Relaxed structures: TaSn2PtSe8

One point defect at a time was put into TaSn2PtSe8: Se vacancy (site 2 of 8); Se vacancy (site 6 of 8). The perfect cell has 36 atoms. Its lattice was held, and the atoms relaxed.

A neutral Se vacancy (site 2 of 8) in TaSn2PtSe8 (Pm), 36-atom cell, relaxed in r2SCAN+D3(BJ):
35
Lattice="-0.8163 0 8.8044 9.1127 0 0.0889 0 11.1155 0" pbc="T T T"
Pt 8.91 0 0.137
Pt 9.028 3.689 0.137
Pt 9.028 7.426 0.137
Se 6.461 3.736 0.348
Se 6.461 7.38 0.348
Se 0.097 1.775 1.724
Se 0.097 9.341 1.724
Se 0.237 5.558 1.779
Ta 6.807 5.558 2.211
Se 4.228 1.887 2.405
Ta 6.796 2.316 2.375
Ta 6.796 8.8 2.375
Se 4.228 9.229 2.405
Se 4.171 5.558 2.507
Se 6.912 0 3.748
Se 7.015 3.851 4.21
Se 7.015 7.265 4.21
Sn 4.238 0 4.382
Sn 4.002 3.707 4.449
Sn 4.002 7.408 4.449
Se 1.468 0 4.62
Se 1.329 3.673 4.705
Se 1.329 7.442 4.705
Se 4.358 1.875 6.31
Se 4.358 9.241 6.31
Se 4.216 5.558 6.424
Sn 1.53 5.558 6.622
Sn 1.588 1.772 6.665
Sn 1.588 9.344 6.665
Se 8 1.8 7.28
Se 7.986 5.558 7.277
Se 8 9.316 7.28
Se 2.185 0 8.471
Se 1.583 3.689 8.572
Se 1.583 7.427 8.572

A neutral Se vacancy (site 2 of 8) in TaSn2PtSe8 (Pm), 36-atom cell, relaxed in rVV10:
35
Lattice="-1.0507 0 8.8103 9.2597 0 -0.1399 0 11.3895 0" pbc="T T T"
Se 6.708 3.771 0.295
Se 6.708 7.619 0.295
Se 0.007 1.875 1.678
Se 0.119 5.695 1.692
Se 0.007 9.515 1.678
Se 4.35 1.883 2.096
Ta 6.706 5.695 2.137
Se 4.35 9.506 2.096
Se 4.221 5.695 2.209
Ta 6.8 2.209 2.387
Ta 6.8 9.181 2.387
Se 7.126 0 3.708
Se 7.078 3.935 4.104
Se 7.078 7.455 4.104
Sn 4.135 0 4.384
Sn 4.005 3.791 4.434
Sn 4.005 7.599 4.434
Se 1.307 0 4.477
Se 1.221 3.801 4.533
Se 1.221 7.588 4.533
Se 4.19 1.87 6.44
Se 4.173 5.695 6.449
Se 4.19 9.52 6.44
Sn 1.41 1.884 6.493
Sn 1.411 5.695 6.536
Sn 1.41 9.505 6.493
Se 7.94 5.695 6.946
Se 7.901 1.841 6.959
Se 7.901 9.548 6.959
Se 1.477 0 8.508
Se 1.453 3.771 8.501
Se 1.453 7.618 8.501
Pt 8.165 0 8.64
Pt 8.178 3.784 8.62
Pt 8.178 7.606 8.62

A neutral Se vacancy (site 6 of 8) in TaSn2PtSe8 (Pm), 36-atom cell, relaxed in r2SCAN+D3(BJ):
35
Lattice="-0.8163 0 8.8044 9.1127 0 0.0889 0 11.1155 0" pbc="T T T"
Pt 9.105 3.718 0.094
Pt 9.105 7.397 0.094
Se 6.608 0 0.409
Se 6.61 3.714 0.393
Se 6.61 7.401 0.393
Se 0.123 1.846 1.711
Se 0.121 5.558 1.728
Se 0.123 9.27 1.711
Ta 6.591 1.881 2.226
Ta 6.591 9.234 2.226
Se 4.162 1.929 2.306
Ta 6.622 5.558 2.269
Se 4.162 9.186 2.306
Se 4.166 5.558 2.429
Se 6.909 0 4.076
Se 6.941 3.701 4.064
Se 6.941 7.415 4.064
Sn 4.25 0 4.439
Sn 4.198 3.702 4.534
Sn 4.198 7.414 4.534
Se 1.363 3.598 4.673
Se 1.363 7.517 4.673
Se 4.268 1.83 6.523
Sn 1.563 5.558 6.537
Se 4.219 5.558 6.513
Se 4.268 9.286 6.523
Sn 1.665 2.039 6.794
Sn 1.665 9.076 6.794
Se 8.096 1.841 7.192
Se 8.054 5.558 7.211
Se 8.096 9.274 7.192
Se 1.647 0 8.492
Se 1.676 3.803 8.636
Se 1.676 7.313 8.636
Pt 8.297 0 8.871

A neutral Se vacancy (site 6 of 8) in TaSn2PtSe8 (Pm), 36-atom cell, relaxed in rVV10:
35
Lattice="-1.0507 0 8.8103 9.2597 0 -0.1399 0 11.3895 0" pbc="T T T"
Se 6.722 0 0.271
Se 6.718 3.812 0.259
Se 6.718 7.578 0.259
Se 0.108 1.883 1.733
Se 0.108 9.506 1.733
Se 0.099 5.695 1.758
Se 4.224 1.928 2.09
Ta 6.663 1.935 2.11
Se 4.224 9.462 2.09
Ta 6.663 9.454 2.11
Se 4.221 5.695 2.17
Ta 6.681 5.695 2.188
Se 7.048 0 3.953
Se 7.03 3.792 3.951
Se 7.03 7.598 3.951
Sn 4.299 0 4.408
Sn 4.134 3.795 4.449
Sn 4.134 7.594 4.449
Se 1.216 3.69 4.503
Se 1.216 7.7 4.503
Sn 1.372 5.695 6.435
Se 4.164 1.872 6.496
Se 4.103 5.695 6.481
Se 4.164 9.517 6.496
Sn 1.466 2.074 6.677
Sn 1.466 9.315 6.677
Se 7.955 1.899 6.936
Se 7.955 9.491 6.936
Se 7.928 5.695 6.963
Se 1.445 0 8.433
Pt 8.199 0 8.627
Se 1.477 3.878 8.571
Se 1.477 7.511 8.571
Pt 8.192 3.806 8.668
Pt 8.192 7.584 8.668
